MgCd2ZnTe3S (P1)

This crystal was built from MgCd2ZnTe4 (I-4; itself made from CdZnTe2 by substitution) by replacing 25% of the Te by S in an ordered pattern.

Structure relaxed by PBEsol in the program VASP. Also run on that structure: the hybrid HSE06@PBE (GPAW). Relaxed separately: the machine-learned potential PET-OMat-S.

Computing times, on virtual CPUs of a shared server
Method | k-points | One run
PBEsol (VASP) | 5×5×5 | not given
GLLB-SC (GPAW) | 5×5×5 | 6.5 min on 2 CPUs
HSE06@PBE (GPAW) | 3×3×3 | 5.7 min on 2 CPUs
PET-OMat-S | n/a | under 1 s on 1 CPU
One run is the wall time to compute the 8-atom cell from scratch, at fixed geometry with those k-points, plus any analysis of its bands, orbitals and charges, which differs between methods.

Spin-orbit coupling is left out of the properties listed below, though the crystal holds Te. The formation energy's elemental references include the S8 molecule.

The crystal is triclinic (P1). Its primitive cell in fractional coordinates:
a, b, c = 7.589, 7.525, 7.574 Å; α, β, γ = 131.56°, 131.74°, 70.53°
Mg 0.9666 0.9605 0.9507
Zn 0.741 0.2807 0.5039
Cd 0.2736 0.7406 0.5039
Cd 0.5154 0.51 0.0359
S 0.6335 0.6103 0.5032
Te 0.1077 0.1353 0.4963
Te 0.873 0.3628 0.9763
Te 0.3891 0.8999 0.0298

Property | Method and value
Band gap (eV) | PBEsol gives 1.07, HSE06@PBE gives 1.93
Formation energy (eV/atom) | PBEsol gives −0.563, PET-OMat-S gives −0.625
Volume per atom (Å³) | PBEsol gives 29.61, PET-OMat-S gives 31.18
Bulk modulus (GPa) | PET-OMat-S gives 40
Harmonic-mean electron mass (m_e) | PBEsol gives 0.108
Harmonic-mean hole mass (m_e) | PBEsol gives 0.24

In PBEsol the gap is direct; the valence edge is mainly Te p.

At 0 K, PET-OMat-S finds no imaginary vibration in a supercell of 64 atoms. Its PBEsol energy of mixing from MgCd2ZnTe4 and MgCd2ZnS4 in the I-4 structure is +18 meV/atom.